Trigonal ZrSn3S8 from first principles

The starting structure is that of SnS2 (P6_3mc), with 1/4 of the Sn replaced by Zr in one ordered arrangement.

Method
We optimised the atoms and lattice with plane-wave HSE06+D3 in VASP, keeping the symmetry. For comparison we relaxed it with r2SCAN+D3(BJ) (our DFT code), the machine-learned potential PET-MAD-S 1.6+D3(BJ) and rVV10 (our DFT code).

Computing times, on virtual CPUs of a shared AMD EPYC server
Method | k-points | One run
HSE06+D3 (VASP) | 4×4×1 | not given
rVV10 (our DFT code) | 7×7×1 | 34 s on 1 CPU
r2SCAN+D3(BJ) (our DFT code) | 7×7×1 | 46 s on 1 CPU
SCAN+rVV10 (VASP) | 7×7×1 | not given
r2SCAN+rVV10 (VASP) | 7×7×1 | not given
HSE12s (our DFT code) | 4×4×1 | 58 s on 1 CPU
PET-MAD-S 1.6+D3(BJ) | n/a | under 1 s on 1 CPU
One run is the wall time to compute the 12-atom cell from scratch, at fixed geometry with those k-points, plus any analysis of its bands, orbitals and charges, which differs between methods. Semilocal runs correct the energies, forces and stresses of HSE06+D3 (VASP) for a coarse k-mesh, and a single run's time leaves them out.

The formation energy's elemental references include the S8 molecule. HSE06+D3 (VASP): In tests on layered crystals, this functional mostly had a layer's own lattice within 1%, but put the layers 2 to 3% too far apart.

Structure
data_ZrSn3S8
_symmetry_space_group_name_H-M 'P3m1'
_symmetry_Int_Tables_number 156
_cell_length_a 3.652
_cell_length_b 3.652
_cell_length_c 24.392
_cell_angle_alpha 90
_cell_angle_beta 90
_cell_angle_gamma 120
loop_
_atom_site_label
_atom_site_fract_x
_atom_site_fract_y
_atom_site_fract_z
S1 0 0 0.3714
S2 0.6667 0.3333 0.1225
S3 0.3333 0.6667 0.0042
S4 0.3333 0.6667 0.2527
S5 0 0 0.8719
S6 0.6667 0.3333 0.6215
S7 0.3333 0.6667 0.5027
S8 0.3333 0.6667 0.7531
Zr1 0 0 0.0634
Sn1 0.6667 0.3333 0.312
Sn2 0.6667 0.3333 0.8125
Sn3 0 0 0.5621

Zr has 6 S at 2.55 Å; Sn has 6 S at 2.56 Å.

Properties
Method | Formation energy (eV/atom) | Bulk modulus (GPa) | Shear modulus (GPa)
HSE06+D3 | n/a | n/a | n/a
r2SCAN+D3(BJ) | −0.919 | n/a | n/a
PET-MAD-S 1.6+D3(BJ) | −0.924 | 38 | 22
rVV10 | −0.796 | 37 | 21

Stability
At 0 K, rVV10 finds no imaginary vibration at the zone centre.